Relaxed structures: GaSe

Sheets with different numbers of (0001) layers were taken from layered GaSe, stacked as in the bulk. Each sheet stands free in vacuum, and its atoms and in-plane lattice relaxed.

A sheet of GaSe (P63mc), 3 layers, relaxed in PBE+D3(BJ) (GPAW):
12
Lattice="3.7776 0 0 -1.8888 3.2715 0 0 0 33.6978" pbc="T T F"
Se 1.889 1.09 6.468
Ga 0 0 7.657
Ga 0 0 10.11
Se 1.889 1.09 11.297
Se 0 0 14.417
Ga 0 2.181 15.602
Ga 0 2.181 18.053
Se 0 0 19.239
Se 0 2.181 22.401
Ga 0 0 23.588
Ga 0 0 26.041
Se 0 2.181 27.231
